Relaxed structures: Mn2AlB2

Biaxial strain was applied to Mn2AlB2 in the (001) plane. Positive strain is tensile. The atoms and the rest of the lattice relaxed, so that the only stress is the imposed one.

Mn2AlB2 (Cmmm), spin-polarized, relaxed in r2SCAN:
{"group": "Cmmm", "cell": {"a": 2.868, "b": 11.039, "c": 2.813}, "sites": [["Al", "2c", 0, 0.5, 0.5], ["B", "4j", 0, 0.2947, 0.5], ["Mn", "4i", 0, 0.1463, 0]]}

Mn2AlB2 (Cmmm), spin-polarized, relaxed in HSE06:
{"group": "Cmmm", "cell": {"a": 2.867, "b": 10.961, "c": 2.798}, "sites": [["Al", "2c", 0, 0.5, 0.5], ["B", "4j", 0, 0.2954, 0.5], ["Mn", "4i", 0, 0.1465, 0]]}

Mn2AlB2 (Cmmm), -1.2% biaxial strain in the (001) plane, spin-polarized, relaxed in r2SCAN:
{"group": "Cmmm", "cell": {"a": 2.834, "b": 10.908, "c": 2.829}, "sites": [["Al", "2c", 0, 0.5, 0.5], ["B", "4j", 0, 0.2951, 0.5], ["Mn", "4i", 0, 0.1454, 0]]}

Mn2AlB2 (Cmmm), -1.2% biaxial strain in the (001) plane, spin-polarized, relaxed in PBEsol:
{"group": "Cmmm", "cell": {"a": 2.836, "b": 10.866, "c": 2.814}, "sites": [["Al", "2c", 0, 0.5, 0.5], ["B", "4j", 0, 0.2948, 0.5], ["Mn", "4i", 0, 0.1444, 0]]}

Mn2AlB2 (Cmmm), -1.2% biaxial strain in the (001) plane, spin-polarized, relaxed in HSE06:
{"group": "Cmmm", "cell": {"a": 2.832, "b": 10.832, "c": 2.81}, "sites": [["Al", "2c", 0, 0.5, 0.5], ["B", "4j", 0, 0.2958, 0.5], ["Mn", "4i", 0, 0.1458, 0]]}

Mn2AlB2 (Cmmm), +1.2% biaxial strain in the (001) plane, spin-polarized, relaxed in r2SCAN:
{"group": "Cmmm", "cell": {"a": 2.903, "b": 11.173, "c": 2.8}, "sites": [["Al", "2c", 0, 0.5, 0.5], ["B", "4j", 0, 0.2943, 0.5], ["Mn", "4i", 0, 0.1472, 0]]}

Mn2AlB2 (Cmmm), +1.2% biaxial strain in the (001) plane, spin-polarized, relaxed in PBEsol:
{"group": "Cmmm", "cell": {"a": 2.905, "b": 11.13, "c": 2.784}, "sites": [["Al", "2c", 0, 0.5, 0.5], ["B", "4j", 0, 0.294, 0.5], ["Mn", "4i", 0, 0.1462, 0]]}

Mn2AlB2 (Cmmm), +1.2% biaxial strain in the (001) plane, spin-polarized, relaxed in HSE06:
{"group": "Cmmm", "cell": {"a": 2.901, "b": 11.096, "c": 2.787}, "sites": [["Al", "2c", 0, 0.5, 0.5], ["B", "4j", 0, 0.295, 0.5], ["Mn", "4i", 0, 0.1474, 0]]}

Mn2AlB2 (Cmmm), +2.4% biaxial strain in the (001) plane, spin-polarized, relaxed in r2SCAN:
{"group": "Cmmm", "cell": {"a": 2.937, "b": 11.305, "c": 2.787}, "sites": [["Al", "2c", 0, 0.5, 0.5], ["B", "4j", 0, 0.2939, 0.5], ["Mn", "4i", 0, 0.1483, 0]]}

Mn2AlB2 (Cmmm), +2.4% biaxial strain in the (001) plane, spin-polarized, relaxed in PBEsol:
{"group": "Cmmm", "cell": {"a": 2.939, "b": 11.262, "c": 2.77}, "sites": [["Al", "2c", 0, 0.5, 0.5], ["B", "4j", 0, 0.2936, 0.5], ["Mn", "4i", 0, 0.1473, 0]]}

Mn2AlB2 (Cmmm), +2.4% biaxial strain in the (001) plane, spin-polarized, relaxed in HSE06:
{"group": "Cmmm", "cell": {"a": 2.935, "b": 11.227, "c": 2.777}, "sites": [["Al", "2c", 0, 0.5, 0.5], ["B", "4j", 0, 0.2946, 0.5], ["Mn", "4i", 0, 0.1483, 0]]}

Mn2AlB2 (Cmmm), +2.4% biaxial strain in the (001) plane, other dimensions held, spin-polarized, relaxed in r2SCAN:
{"group": "Cmmm", "cell": {"a": 2.937, "b": 11.305, "c": 2.813}, "sites": [["Al", "2c", 0, 0.5, 0.5], ["B", "4j", 0, 0.2935, 0.5], ["Mn", "4i", 0, 0.1476, 0]]}

Mn2AlB2 (Cmmm), +2.4% biaxial strain in the (001) plane, other dimensions held, spin-polarized, relaxed in PBEsol:
{"group": "Cmmm", "cell": {"a": 2.939, "b": 11.262, "c": 2.798}, "sites": [["Al", "2c", 0, 0.5, 0.5], ["B", "4j", 0, 0.2935, 0.5], ["Mn", "4i", 0, 0.1477, 0]]}
